Relaxed structures: Y2ScIn3Se6

In Y2ScIn3Se6, one Y atom in 6 was replaced by Ca, Gd or Dy. All runs used one cell of 36 atoms, in which the atoms and the lattice relaxed.

Y2ScIn3Se6 (C2/m), relaxed in PBEsol:
{"group": "C2/m", "cell": {"a": 6.94, "b": 11.97, "c": 7.908, "beta": 106.73}, "sites": [["In", "2d", 0, 0.5, 0.5], ["In", "4h", 0, 0.1709, 0.5], ["Sc", "2a", 0, 0, 0], ["Se", "4i", 0.2489, 0.5, 0.213], ["Se", "8j", 0.2281, 0.16, 0.2075], ["Y", "4g", 0, 0.3337, 0]]}

Y2ScIn3Se6 (C2/m), relaxed in HSE12:
{"group": "C2/m", "cell": {"a": 7.046, "b": 12.198, "c": 8.072, "beta": 106.93}, "sites": [["In", "2d", 0, 0.5, 0.5], ["In", "4h", 0, 0.1696, 0.5], ["Sc", "2a", 0, 0, 0], ["Se", "4i", 0.2481, 0.5, 0.2057], ["Se", "8j", 0.2276, 0.16, 0.2015], ["Y", "4g", 0, 0.3335, 0]]}

Ca substituting for Y in Y2ScIn3Se6 (C2/m), 1 in 6, relaxed in PBEsol:
36
Lattice="1.1618 -6.0171 7.441 1.1618 6.0171 7.441 -9.2849 0 7.4489" pbc="T T T"
Se -7.088 0.06 5.817
Se 0.039 4.088 5.848
Se 0.039 -4.072 5.897
Se -3.366 -1.914 5.895
Se -0.075 -0.011 5.857
Se -3.441 1.92 5.868
Ca -5.803 -2 7.446
Y -5.803 1.978 7.446
Y -2.338 -4.007 7.455
Sc -2.322 -0.003 7.452
Se -1.197 -1.929 9.036
Se -1.197 1.945 8.988
Se -4.517 0.06 9.076
In -3.516 -2.04 11.108
In 0.002 -4 11.163
In -6.964 -3.947 11.163
In -6.956 -0.032 11.162
In 0.002 0.033 11.163
In -3.479 2.071 11.171
In -6.928 3.977 11.225
In 0.002 3.975 11.163
In -3.488 5.985 11.172
Se -5.757 -1.94 13.341
Se -2.408 0.005 13.281
Se -5.775 1.865 13.29
Y -8.118 -2.002 14.908
Y -1.164 -2.002 14.866
Sc -4.641 0.006 14.887
Y -8.106 2.01 14.878
Se -3.525 -1.94 16.433
Se -7.077 4.103 16.438
Se -7.002 -4.097 16.465
Se -6.874 0.005 16.493
Se 0.078 -0.011 16.469
Se -3.507 1.865 16.484
Sc -6.96 -0.003 22.322

Ca substituting for Y in Y2ScIn3Se6 (C2/m), 1 in 6, relaxed in r2SCAN:
36
Lattice="1.1777 -6.1253 7.5466 1.1777 6.1253 7.5466 -9.4505 0 7.5606" pbc="T T T"
In -1.183 2.036 3.776
Se -7.217 0.061 5.935
Se 0.034 -4.147 6.014
Se -3.43 -1.946 6.01
Se -0.078 -0.009 5.978
Se -3.507 1.953 5.986
Se 0.036 4.16 5.962
Y -2.386 -4.075 7.555
Ca -5.908 -2.038 7.556
Sc -2.37 -0.005 7.555
Y -5.908 2.018 7.556
Se -1.223 -1.965 9.136
Se -1.222 1.979 9.084
Se -4.599 0.061 9.177
In -3.585 -2.06 11.236
In -7.086 -4.041 11.348
In -7.086 -0.028 11.346
In -0.005 0.033 11.322
In -3.552 2.085 11.31
In -0.005 4.064 11.322
In -3.552 6.098 11.312
In -7.053 4.066 11.422
Se -2.459 0.004 13.505
Se -5.889 1.899 13.513
Se -5.871 -1.975 13.569
Y -8.268 -2.041 15.129
Y -1.193 -2.041 15.076
Sc -4.73 0.008 15.103
Y -8.252 2.05 15.103
Sc -8.268 6.12 15.104
Se -3.59 -1.975 16.636
Se -7.208 4.18 16.648
Se -7.131 -4.172 16.673
Se -7.001 0.004 16.7
Se 0.068 -0.009 16.667
Se -3.571 1.898 16.692

Ca substituting for Y in Y2ScIn3Se6 (C2/m), 1 in 6, relaxed in HSE06:
36
Lattice="1.1847 -6.1294 7.5725 1.1847 6.1294 7.5725 -9.4419 0 7.5764" pbc="T T T"
Se 0.036 -4.151 6.042
Se -3.417 -1.947 6.035
Se -0.074 -0.007 6.007
Se -7.216 0.063 5.961
Se -3.497 1.955 6.016
Se 0.041 4.165 5.998
Ca -5.9 -2.038 7.575
Sc -2.361 -0.001 7.578
Y -5.9 2.018 7.575
Se -1.214 -1.964 9.149
Se -1.209 1.979 9.104
Se -4.584 0.063 9.19
In -3.57 -2.067 11.282
In -3.538 2.091 11.341
In -3.54 6.1 11.341
In 0.006 -4.081 11.359
In -7.076 -4.039 11.382
In -7.075 -0.029 11.382
In 0.006 0.03 11.359
In -7.044 4.062 11.441
In 0.006 4.061 11.359
Se -5.857 -1.975 13.618
Se -2.445 0.004 13.562
Se -5.875 1.895 13.563
Y -1.178 -2.041 15.127
Sc -4.715 0.004 15.148
Y -8.235 2.049 15.143
Sc -8.254 6.128 15.144
Y -8.252 -2.041 15.168
Y -1.195 2.049 15.152
Se -7.118 -4.175 16.706
Se -3.573 -1.975 16.677
Se -6.985 0.004 16.733
Se 0.086 -0.007 16.712
Se -3.555 1.895 16.732
Se -7.197 4.183 16.688

Gd substituting for Y in Y2ScIn3Se6 (C2/m), 1 in 6, spin-polarized, relaxed in PBEsol:
36
Lattice="1.1789 -5.993 7.5696 1.1789 5.993 7.5696 -9.246 0 7.5503" pbc="T T T"
Se -7.021 0.016 5.934
Se 0.068 -4.071 5.998
Se -3.386 -1.917 5.993
Se -0.062 -0.003 5.957
Se -3.406 1.916 5.991
Se 0.067 4.075 5.992
Gd -5.771 -1.993 7.557
Y 1.179 -1.994 7.575
Sc -2.29 0.003 7.566
Y 1.174 1.99 7.566
Se -1.184 -1.918 9.141
Se -1.185 1.922 9.135
Se -4.521 0.016 9.179
In -6.922 -3.943 11.347
In -3.443 -2.047 11.349
In -6.922 -0.004 11.344
In -3.441 2.05 11.336
In -6.92 3.946 11.334
In -3.441 5.989 11.339
In 0.031 -3.948 11.351
In 0.031 0.003 11.351
In 0.031 3.947 11.351
Se -2.358 0.001 13.519
Se -5.708 1.902 13.546
Se -5.703 -1.919 13.555
Y -4.592 -3.994 15.126
Y -1.117 -1.994 15.127
Sc -4.592 -0.005 15.126
Sc 2.352 0.003 15.136
Y -1.112 1.99 15.136
Se -6.958 -4.077 16.692
Se -3.481 -1.919 16.698
Se -6.826 0.001 16.733
Se 0.124 -0.003 16.745
Se -3.476 1.902 16.706
Se -6.978 4.076 16.69

Gd substituting for Y in Y2ScIn3Se6 (C2/m), 1 in 6, spin-polarized, relaxed in r2SCAN:
36
Lattice="1.1952 -6.1039 7.6936 1.1952 6.1039 7.6936 -9.4081 0 7.6793" pbc="T T T"
Se 0.065 -4.147 6.132
Se -3.45 -1.951 6.128
Se -7.145 0.017 6.075
Se -0.064 -0.002 6.096
Se -3.471 1.953 6.125
Se 0.064 4.149 6.125
Y -2.335 -4.072 7.69
Gd -5.874 -2.033 7.684
Y 1.195 -2.033 7.702
Sc -2.335 0.001 7.69
Y 1.191 2.032 7.693
Se -1.209 1.957 9.25
Se -1.208 -1.954 9.257
Se -4.602 0.017 9.293
In 0.026 -4.042 11.538
In -3.506 -2.065 11.546
In 0.026 0.003 11.538
In -3.505 2.068 11.504
In -7.046 4.039 11.516
In 0.026 4.04 11.538
In -7.047 -4.036 11.557
In -7.048 -0.004 11.553
Se -5.811 -1.955 13.817
Se -2.406 0 13.781
Se -5.817 1.937 13.808
Y -4.678 -4.067 15.378
Y -1.143 -2.033 15.374
Sc -4.679 -0.003 15.378
Sc 2.386 0.001 15.386
Se -7.081 -4.151 16.937
Se -3.546 -1.955 16.938
Se -3.54 1.937 16.948
Se -7.103 4.152 16.934
Se -6.951 0 16.974
Se 0.115 -0.002 16.98
In -2.308 -0.004 19.202

Gd substituting for Y in Y2ScIn3Se6 (C2/m), 1 in 6, spin-polarized, relaxed in HSE06:
36
Lattice="1.1791 -6.109 7.7204 1.1791 6.109 7.7204 -9.4106 0 7.7262" pbc="T T T"
Se -7.159 0.02 6.122
Se -0.086 -0.004 6.133
Se 0.046 -4.149 6.166
Se -3.459 -1.954 6.167
Se -3.485 1.955 6.163
Se 0.045 4.153 6.155
Y -2.346 -4.077 7.726
Gd -5.881 -2.034 7.724
Y 1.179 -2.034 7.729
Sc -2.346 0.002 7.725
Y 1.174 2.032 7.717
Se -1.216 -1.956 9.287
Se -4.603 0.02 9.326
Se -1.218 1.96 9.277
In -7.062 -4.03 11.609
In 0.004 -4.041 11.582
In -3.525 -2.072 11.599
In -7.064 -0.007 11.606
In 0.004 0.005 11.582
In -3.52 2.079 11.56
In -7.057 4.037 11.57
In 0.004 4.035 11.582
Se -5.837 -1.957 13.89
Se -2.439 0.001 13.851
Se -5.844 1.935 13.877
Y -4.702 -4.07 15.445
Y -1.171 -2.034 15.434
Sc -4.702 -0.004 15.445
Sc 2.353 0.002 15.438
Se -7.097 -4.154 17.006
Se -3.566 -1.957 16.999
Se -6.964 0.001 17.038
Se 0.094 -0.004 17.03
Se -3.56 1.935 17.013
Se -7.124 4.155 17.002
In -2.339 -0.007 19.283

Gd substituting for Y in Y2ScIn3Se6 (C2/m), 1 in 6, spin-polarized, relaxed in HSE12:
36
Lattice="1.1786 -6.1068 7.7218 1.1786 6.1068 7.7218 -9.4064 0 7.7274" pbc="T T T"
Se -7.156 0.021 6.126
Se -0.087 -0.004 6.138
Se 0.046 -4.148 6.171
Se -3.456 -1.953 6.172
Se -3.483 1.953 6.168
Se 0.045 4.152 6.16
Y -2.345 -4.076 7.727
Gd -5.878 -2.034 7.726
Y 1.178 -2.034 7.731
Sc -2.345 0.002 7.727
Y 1.174 2.031 7.718
Se -1.216 -1.955 9.286
Se -4.6 0.021 9.325
Se -1.217 1.959 9.274
In -7.06 -4.029 11.612
In 0.004 -4.04 11.584
In -3.523 -2.07 11.603
In -7.061 -0.008 11.608
In 0.004 0.005 11.584
In -3.518 2.078 11.561
In -7.054 4.037 11.57
In 0.004 4.034 11.584
Se -5.834 -1.956 13.897
Se -2.439 0.001 13.857
Se -5.841 1.933 13.882
Y -4.699 -4.069 15.447
Y -1.17 -2.034 15.436
Sc -4.699 -0.004 15.447
Sc 2.352 0.002 15.44
Se -7.094 -4.153 17.005
Se -3.564 -1.956 16.998
Se -6.96 0.001 17.037
Se 0.095 -0.004 17.029
Se -3.558 1.933 17.012
Se -7.121 4.154 17.001
In -2.338 -0.008 19.287
